Relaxed structures: Sn2CGe

One point defect at a time was put into Sn2CGe: Ge vacancy; Sn-on-Ge antisite. The perfect cell has 28 atoms. Its lattice was held, and the atoms relaxed.

A neutral Ge vacancy in Sn2CGe (R3m), 28-atom cell, relaxed in PBEsol (GPAW):
{"group": "R3", "cell": {"a": 10.32, "c": 19.835}, "sites": [["C", "3a", 0, 0, 0.8561], ["C", "9b", 0.0447, 0.8113, 0.5228], ["C", "9b", 0.1424, 0.4255, 0.8559], ["Ge", "9b", 0.0638, 0.8115, 0.0204], ["Ge", "9b", 0.1454, 0.4132, 0.3555], ["Sn", "3a", 0, 0, 0.235], ["Sn", "3a", 0, 0, 0.745], ["Sn", "9b", 0.0342, 0.8448, 0.412], ["Sn", "9b", 0.047, 0.8076, 0.8857], ["Sn", "9b", 0.1392, 0.4268, 0.222], ["Sn", "9b", 0.1508, 0.4213, 0.7457]]}

A neutral Sn-on-Ge antisite in Sn2CGe (R3m), 28-atom cell, relaxed in PBEsol (GPAW):
{"group": "R3", "cell": {"a": 10.32, "c": 19.835}, "sites": [["C", "3a", 0, 0, 0.8581], ["C", "9b", 0.0484, 0.8082, 0.526], ["C", "9b", 0.1414, 0.4268, 0.8556], ["Ge", "9b", 0.0458, 0.809, 0.021], ["Ge", "9b", 0.1447, 0.4304, 0.3534], ["Sn", "3a", 0, 0, 0.2137], ["Sn", "3a", 0, 0, 0.3512], ["Sn", "3a", 0, 0, 0.7473], ["Sn", "9b", 0.0491, 0.8106, 0.8884], ["Sn", "9b", 0.0501, 0.8023, 0.4162], ["Sn", "9b", 0.1396, 0.427, 0.7453], ["Sn", "9b", 0.143, 0.428, 0.2207]]}
